Relaxed structures: Cs5RbBr6

A uniaxial stress strained Cs5RbBr6 along [100]. Positive strain is tensile. Indices refer to the conventional cell of the ordered crystal (P2/m). On the cubic axes of the simpler crystal in which Rb and Cs aren't told apart, [100] is of the type <210>. The atoms and the rest of the lattice relaxed, so that the only stress is the imposed one.

Cs5RbBr6 (P2/m), -0.8% uniaxial strain along [100], relaxed in PBE (GPAW):
{"group": "P2/m", "cell": {"a": 9.675, "b": 4.364, "c": 12.385, "beta": 108.44}, "sites": [["Br", "2n", 0.0003, 0.5, 0.7557], ["Br", "2n", 0.3252, 0.5, 0.0807], ["Br", "2n", 0.3323, 0.5, 0.5837], ["Cs", "1c", 0, 0, 0.5], ["Cs", "2m", 0.3321, 0, 0.3315], ["Cs", "2m", 0.3332, 0, 0.8348], ["Rb", "1a", 0, 0, 0]]}

Cs5RbBr6 (P2/m), -1.6% uniaxial strain along [100], relaxed in PBE (GPAW):
{"group": "P2/m", "cell": {"a": 9.597, "b": 4.369, "c": 12.432, "beta": 108.45}, "sites": [["Br", "2n", 0.0005, 0.5, 0.7553], ["Br", "2n", 0.3247, 0.5, 0.0804], ["Br", "2n", 0.3326, 0.5, 0.5839], ["Cs", "1c", 0, 0, 0.5], ["Cs", "2m", 0.332, 0, 0.3315], ["Cs", "2m", 0.3335, 0, 0.8348], ["Rb", "1a", 0, 0, 0]]}

Cs5RbBr6 (P2/m), -2.4% uniaxial strain along [100], relaxed in PBE (GPAW):
{"group": "P2/m", "cell": {"a": 9.519, "b": 4.375, "c": 12.48, "beta": 108.45}, "sites": [["Br", "2n", 0.0007, 0.5, 0.755], ["Br", "2n", 0.3242, 0.5, 0.0802], ["Br", "2n", 0.3329, 0.5, 0.584], ["Cs", "1c", 0, 0, 0.5], ["Cs", "2m", 0.3319, 0, 0.3316], ["Cs", "2m", 0.3338, 0, 0.8348], ["Rb", "1a", 0, 0, 0]]}

Cs5RbBr6 (P2/m), -2.4% uniaxial strain along [100], other dimensions held, relaxed in PBE (GPAW):
{"group": "P2/m", "cell": {"a": 9.519, "b": 4.36, "c": 12.31, "beta": 108.02}, "sites": [["Br", "2n", 0.0007, 0.5, 0.7555], ["Br", "2n", 0.3247, 0.5, 0.0804], ["Br", "2n", 0.3327, 0.5, 0.5837], ["Cs", "1c", 0, 0, 0.5], ["Cs", "2m", 0.332, 0, 0.3316], ["Cs", "2m", 0.3338, 0, 0.8347], ["Rb", "1a", 0, 0, 0]]}
